NiCo2PtAl2 (P-4m2)

This crystal was built from IrCo2CuAl2 (P-4m2; itself made from Al2Cu by substitution) by replacing Ir by Ni, then replacing Cu by Pt.

The geometry is from PBEsol (VASP, 500 eV cutoff) under symmetry constraints. Values from the machine-learned potential SevenNet-0 follow a separate relaxation.

Computing times, on virtual CPUs of a shared server
Method | k-points | One run
PBEsol (VASP) | 8×8×3 | 2.7 min on 6 CPUs
SevenNet-0 | n/a | under 1 s on 1 CPU
One run is the wall time to compute the 12-atom cell from scratch, at fixed geometry with those k-points, plus any analysis of its bands, orbitals and charges, which differs between methods.

A machine-learned potential finds that this structure, once disturbed, distorts and gains at least 190 meV per atom. The density of states is a broadened average over interpolated bands, and can be 20% or more from the value at the Fermi level itself. Bulk NiCo2PtAl2 was computed with parallel spins. At its relaxed geometry under PBEsol, one antiparallel start ends about 95 meV per magnetic atom higher, and no other order was tried.

data_NiCo2PtAl2
_symmetry_space_group_name_H-M 'P-4m2'
_symmetry_Int_Tables_number 115
_cell_length_a 4.181
_cell_length_b 4.181
_cell_length_c 10.383
_cell_angle_alpha 90
_cell_angle_beta 90
_cell_angle_gamma 90
loop_
_atom_site_label
_atom_site_fract_x
_atom_site_fract_y
_atom_site_fract_z
Al1 0.5 0 0.0133
Al2 0 0.5 0.247
Co1 0.5 0 0.253
Co2 0.5 0 0.4913
Pt1 0 0 0.3706
Ni1 0 0 0.1211

Method | Formation energy (eV/atom) | Spin moment per atom (μB) | Volume per atom (Å³) | Density of states within 0.4 eV of E_F (states/eV per atom)
PBEsol | 0.016 | 0.59 | 15.13 | 1.12
SevenNet-0 | −0.077 | n/a | 15.57 | n/a

It has no band gap in PBEsol, and the states at the Fermi level are mainly Co d.

At 0 K, SevenNet-0 finds it unstable, with imaginary vibration at the zone centre (down to 76i cm⁻¹).